Cubic Ba4Se3O from first principles

This crystal was built from BaS (Fm-3m) by replacing 75% of the S by Se in an ordered pattern, then replacing S by O.

Method
We optimised the atoms and lattice with plane-wave PBE in VASP, keeping the symmetry. We then ran the hybrid HSE06@PBE (GPAW) on the result. For comparison we relaxed it with the machine-learned potential MACE-MPA-0 and PBEsol (GPAW).

Computing times, on virtual CPUs of a shared server
Method | k-points | One run
PBE (VASP) | 4×4×4 | not given
PBEsol (GPAW) | 4×4×4 | 3.7 min on 2 CPUs
HSE06@PBE (GPAW) | 2×2×2 | 85 s on 4 CPUs
MACE-MPA-0 | n/a | under 1 s on 1 CPU
One run is the wall time to compute the 8-atom cell from scratch, at fixed geometry with those k-points, plus any analysis of its bands, orbitals and charges, which differs between methods.

A machine-learned potential finds that this structure, once disturbed, distorts and gains at least 129 meV per atom.

Structure
The crystal is cubic (Pm-3m). Its primitive cell in JSON:
{"lattice_angstrom": [[0.0, 6.4735, 0.0], [0.0, 0.0, 6.4735], [6.4735, 0.0, 0.0]], "species": ["Se", "Se", "Se", "O", "Ba", "Ba", "Ba", "Ba"], "fractional": [[0.5, 0.5, 0.5], [0.5, 0.0, 0.0], [0.0, 0.5, 0.0], [0.0, 0.0, 0.5], [0.0, 0.0, 0.0], [0.0, 0.5, 0.5], [0.5, 0.0, 0.5], [0.5, 0.5, 0.0]]}

Properties
Band gap (eV): PBE gives 1.39, HSE06@PBE gives 2.69, PBEsol gives 1.28
Formation energy (eV/atom): PBE gives −2.013, MACE-MPA-0 gives −2.001, PBEsol gives −1.973
Volume per atom (Å³): PBE gives 33.91, MACE-MPA-0 gives 34.12, PBEsol gives 32.66
Bulk modulus (GPa): PBE gives 39, MACE-MPA-0 gives 42, PBEsol gives 43
Harmonic-mean electron mass (m_e): PBE gives 0.435
Harmonic-mean hole mass (m_e): PBE gives 1.27

In PBE the gap is direct; the valence edge is mainly O p; the conduction edge is mainly Ba d.

Stability
At 0 K, PBE finds it unstable, with imaginary vibration at the zone centre (down to 154i cm⁻¹).